Relaxed structures: Cu2MnSn

Films of Cu2MnSn with (001) faces were cut to different thicknesses. Each has the bulk's composition, and bare surfaces. Indices refer to the conventional cell of the ordered crystal (Cmcm). On the hexagonal axes of the simpler crystal in which Mn and Cu aren't told apart, (001) is of the type {0001}. The in-plane lattice was held at the bulk's, and all atoms relaxed.

The (001) surface of Cu2MnSn (Cmcm), 4.3 Å film, spin-polarized, relaxed in PBEsol (VASP):
8
Lattice="5.4886 0 0 -2.7443 4.8065 0 0 0 15.1526" pbc="T T F"
Sn 2.744 1.542 6.256
Mn 0 1.581 6.542
Cu -1.4 3.994 6.594
Cu 1.4 3.994 6.594
Cu 1.345 0.812 8.559
Cu 4.144 0.812 8.559
Mn 2.744 3.226 8.611
Sn 0 3.264 8.896

The (001) surface of Cu2MnSn (Cmcm), 6.5 Å film, spin-polarized, relaxed in PBEsol (VASP):
12
Lattice="5.4886 0 0 -2.7443 4.8065 0 0 0 17.3053" pbc="T T F"
Sn 2.744 1.548 6.298
Mn 0 1.547 6.487
Cu -1.462 4.04 6.571
Cu 1.462 4.04 6.571
Cu 1.328 0.816 8.653
Cu 4.16 0.816 8.653
Mn 2.744 3.197 8.653
Sn 0 3.261 8.653
Cu -1.462 4.04 10.735
Cu 1.462 4.04 10.735
Mn 0 1.547 10.818
Sn 2.744 1.548 11.008

The (001) surface of Cu2MnSn (Cmcm), 8.6 Å film, spin-polarized, relaxed in PBEsol (VASP):
16
Lattice="5.4886 0 0 -2.7443 4.8065 0 0 0 19.4579" pbc="T T F"
Sn 2.744 1.514 6.34
Mn 0 1.511 6.488
Cu -1.448 4.007 6.548
Cu 1.448 4.007 6.548
Mn 2.744 3.232 8.62
Cu 1.292 0.773 8.655
Cu 4.197 0.773 8.655
Sn 0 3.246 8.65
Mn 0 1.574 10.838
Sn 2.744 1.561 10.807
Cu -1.453 4.034 10.803
Cu 1.453 4.034 10.803
Cu 1.296 0.799 12.909
Cu 4.192 0.799 12.909
Mn 2.744 3.295 12.97
Sn 0 3.292 13.118
